Relaxed structures: Fe5Ni6Ge

In Fe5Ni6Ge, every Ni atom was replaced by Mn or Pd. Each began in the structure of Fe5Ni6Ge, and the atoms and the lattice relaxed within its symmetry.

Fe5Ni6Ge (Immm), spin-polarized, relaxed in r2SCAN (VASP):
{"group": "Immm", "cell": {"a": 3.583, "b": 7.033, "c": 10.779}, "sites": [["Fe", "2a", 0, 0, 0], ["Fe", "4i", 0, 0, 0.3231], ["Fe", "4j", 0, 0.5, 0.3383], ["Ge", "2d", 0, 0.5, 0], ["Ni", "4h", 0, 0.2437, 0.5], ["Ni", "8l", 0, 0.2531, 0.1674]]}

Fe5Mn6Ge (Immm), spin-polarized, relaxed in PBEsol (VASP) (doubtful):
{"group": "Immm", "cell": {"a": 3.498, "b": 7.013, "c": 10.368}, "sites": [["Fe", "2a", 0, 0, 0], ["Fe", "4i", 0, 0, 0.3289], ["Fe", "4j", 0, 0.5, 0.3261], ["Ge", "2d", 0, 0.5, 0], ["Mn", "4h", 0, 0.2678, 0.5], ["Mn", "8l", 0, 0.2399, 0.1749]]}

Fe5Pd6Ge (Immm), spin-polarized, relaxed in PBEsol (VASP):
{"group": "Immm", "cell": {"a": 3.819, "b": 7.358, "c": 11.451}, "sites": [["Fe", "2a", 0, 0, 0], ["Fe", "4i", 0, 0, 0.3176], ["Fe", "4j", 0, 0.5, 0.3378], ["Ge", "2d", 0, 0.5, 0], ["Pd", "4h", 0, 0.2417, 0.5], ["Pd", "8l", 0, 0.2551, 0.167]]}

Fe5Pd6Ge (Immm), held on the lattice of Fe5Ni6Ge, spin-polarized, relaxed in r2SCAN (VASP):
{"group": "Immm", "cell": {"a": 3.584, "b": 7.032, "c": 10.78}, "sites": [["Fe", "2a", 0, 0, 0], ["Fe", "4i", 0, 0, 0.3236], ["Fe", "4j", 0, 0.5, 0.3362], ["Ge", "2d", 0, 0.5, 0], ["Pd", "4h", 0, 0.2452, 0.5], ["Pd", "8l", 0, 0.2529, 0.1669]]}

Fe5Pd6Ge (Immm), held on the lattice of Fe5Ni6Ge, spin-polarized, relaxed in PBEsol (VASP):
{"group": "Immm", "cell": {"a": 3.526, "b": 7.091, "c": 10.474}, "sites": [["Fe", "2a", 0, 0, 0], ["Fe", "4i", 0, 0, 0.3261], ["Fe", "4j", 0, 0.5, 0.3332], ["Ge", "2d", 0, 0.5, 0], ["Pd", "4h", 0, 0.2495, 0.5], ["Pd", "8l", 0, 0.2504, 0.1673]]}
